Relaxed structures: Cr3Ge

A uniaxial stress strained Cr3Ge along [111]. Positive strain is tensile. The atoms and the rest of the lattice relaxed, so that the only stress is the imposed one.

Cr3Ge (Pm-3n), relaxed in AM05 (VASP):
{"group": "Pm-3n", "cell": {"a": 4.52}, "sites": [["Cr", "6c", 0, 0.5, 0.25], ["Ge", "2a", 0, 0, 0]]}

Cr3Ge (Pm-3n), relaxed in SCAN (VASP):
{"group": "Pm-3n", "cell": {"a": 4.518}, "sites": [["Cr", "6c", 0, 0.5, 0.25], ["Ge", "2a", 0, 0, 0]]}

Cr3Ge (Pm-3n), relaxed in mBEEF (VASP):
{"group": "Pm-3n", "cell": {"a": 4.502}, "sites": [["Cr", "6c", 0, 0.5, 0.25], ["Ge", "2a", 0, 0, 0]]}

Cr3Ge (Pm-3n), -1% uniaxial strain along [111], relaxed in r2SCAN (VASP):
{"group": "R-3c", "cell": {"a": 6.437, "c": 7.783}, "sites": [["Cr", "18e", 0, 0.2504, 0.75], ["Ge", "6b", 0, 0, 0]]}

Cr3Ge (Pm-3n), -1% uniaxial strain along [111], relaxed in PBEsol (GPAW):
{"group": "R-3c", "cell": {"a": 6.43, "c": 7.775}, "sites": [["Cr", "18e", 0, 0.2504, 0.75], ["Ge", "6b", 0, 0, 0]]}

Cr3Ge (Pm-3n), -1% uniaxial strain along [111], relaxed in AM05 (VASP):
{"group": "R-3c", "cell": {"a": 6.41, "c": 7.75}, "sites": [["Cr", "18e", 0, 0.2504, 0.75], ["Ge", "6b", 0, 0, 0]]}

Cr3Ge (Pm-3n), -1% uniaxial strain along [111], relaxed in mBEEF (VASP):
{"group": "R-3c", "cell": {"a": 6.384, "c": 7.719}, "sites": [["Cr", "18e", 0, 0.2504, 0.75], ["Ge", "6b", 0, 0, 0]]}

Cr3Ge (Pm-3n), -0.5% uniaxial strain along [111], relaxed in r2SCAN (VASP):
{"group": "R-3c", "cell": {"a": 6.428, "c": 7.823}, "sites": [["Cr", "18e", 0, 0.2502, 0.75], ["Ge", "6b", 0, 0, 0]]}

Cr3Ge (Pm-3n), -0.5% uniaxial strain along [111], relaxed in PBEsol (GPAW):
{"group": "R-3c", "cell": {"a": 6.421, "c": 7.814}, "sites": [["Cr", "18e", 0, 0.2502, 0.75], ["Ge", "6b", 0, 0, 0]]}

Cr3Ge (Pm-3n), -0.5% uniaxial strain along [111], relaxed in AM05 (VASP):
{"group": "R-3c", "cell": {"a": 6.401, "c": 7.79}, "sites": [["Cr", "18e", 0, 0.2502, 0.75], ["Ge", "6b", 0, 0, 0]]}

Cr3Ge (Pm-3n), -0.5% uniaxial strain along [111], relaxed in mBEEF (VASP):
{"group": "R-3c", "cell": {"a": 6.375, "c": 7.758}, "sites": [["Cr", "18e", 0, 0.2502, 0.75], ["Ge", "6b", 0, 0, 0]]}

Cr3Ge (Pm-3n), +0.5% uniaxial strain along [111], relaxed in r2SCAN (VASP):
{"group": "R-3c", "cell": {"a": 6.41, "c": 7.901}, "sites": [["Cr", "18e", 0, 0.2498, 0.25], ["Ge", "6b", 0, 0, 0]]}

Cr3Ge (Pm-3n), +0.5% uniaxial strain along [111], relaxed in PBEsol (GPAW):
{"group": "R-3c", "cell": {"a": 6.404, "c": 7.893}, "sites": [["Cr", "18e", 0, 0.2498, 0.25], ["Ge", "6b", 0, 0, 0]]}

Cr3Ge (Pm-3n), +0.5% uniaxial strain along [111], relaxed in AM05 (VASP):
{"group": "R-3c", "cell": {"a": 6.384, "c": 7.868}, "sites": [["Cr", "18e", 0, 0.2498, 0.25], ["Ge", "6b", 0, 0, 0]]}

Cr3Ge (Pm-3n), +0.5% uniaxial strain along [111], relaxed in mBEEF (VASP):
{"group": "R-3c", "cell": {"a": 6.358, "c": 7.836}, "sites": [["Cr", "18e", 0, 0.2498, 0.25], ["Ge", "6b", 0, 0, 0]]}

Cr3Ge (Pm-3n), +1% uniaxial strain along [111], relaxed in r2SCAN (VASP):
{"group": "R-3c", "cell": {"a": 6.402, "c": 7.94}, "sites": [["Cr", "18e", 0, 0.2496, 0.25], ["Ge", "6b", 0, 0, 0]]}

Cr3Ge (Pm-3n), +1% uniaxial strain along [111], relaxed in PBEsol (GPAW):
{"group": "R-3c", "cell": {"a": 6.395, "c": 7.932}, "sites": [["Cr", "18e", 0, 0.2496, 0.25], ["Ge", "6b", 0, 0, 0]]}

Cr3Ge (Pm-3n), +1% uniaxial strain along [111], relaxed in AM05 (VASP):
{"group": "R-3c", "cell": {"a": 6.375, "c": 7.907}, "sites": [["Cr", "18e", 0, 0.2496, 0.25], ["Ge", "6b", 0, 0, 0]]}

Cr3Ge (Pm-3n), +1% uniaxial strain along [111], relaxed in SCAN (VASP):
{"group": "R-3c", "cell": {"a": 6.372, "c": 7.904}, "sites": [["Cr", "18e", 0, 0.2496, 0.25], ["Ge", "6b", 0, 0, 0]]}

Cr3Ge (Pm-3n), +1% uniaxial strain along [111], relaxed in mBEEF (VASP):
{"group": "R-3c", "cell": {"a": 6.349, "c": 7.875}, "sites": [["Cr", "18e", 0, 0.2496, 0.25], ["Ge", "6b", 0, 0, 0]]}

Cr3Ge (Pm-3n), +1% uniaxial strain along [111], other dimensions held, relaxed in r2SCAN (VASP):
{"group": "R-3c", "cell": {"a": 6.419, "c": 7.94}, "sites": [["Cr", "18e", 0, 0.2497, 0.25], ["Ge", "6b", 0, 0, 0]]}

Cr3Ge (Pm-3n), +1% uniaxial strain along [111], other dimensions held, relaxed in PBEsol (GPAW):
{"group": "R-3c", "cell": {"a": 6.412, "c": 7.932}, "sites": [["Cr", "18e", 0, 0.2497, 0.25], ["Ge", "6b", 0, 0, 0]]}

Cr3Ge (Pm-3n), +1% uniaxial strain along [111], other dimensions held, relaxed in AM05 (VASP):
{"group": "R-3c", "cell": {"a": 6.392, "c": 7.907}, "sites": [["Cr", "18e", 0, 0.2497, 0.25], ["Ge", "6b", 0, 0, 0]]}

Cr3Ge (Pm-3n), +1% uniaxial strain along [111], other dimensions held, relaxed in mBEEF (VASP):
{"group": "R-3c", "cell": {"a": 6.366, "c": 7.875}, "sites": [["Cr", "18e", 0, 0.2497, 0.25], ["Ge", "6b", 0, 0, 0]]}
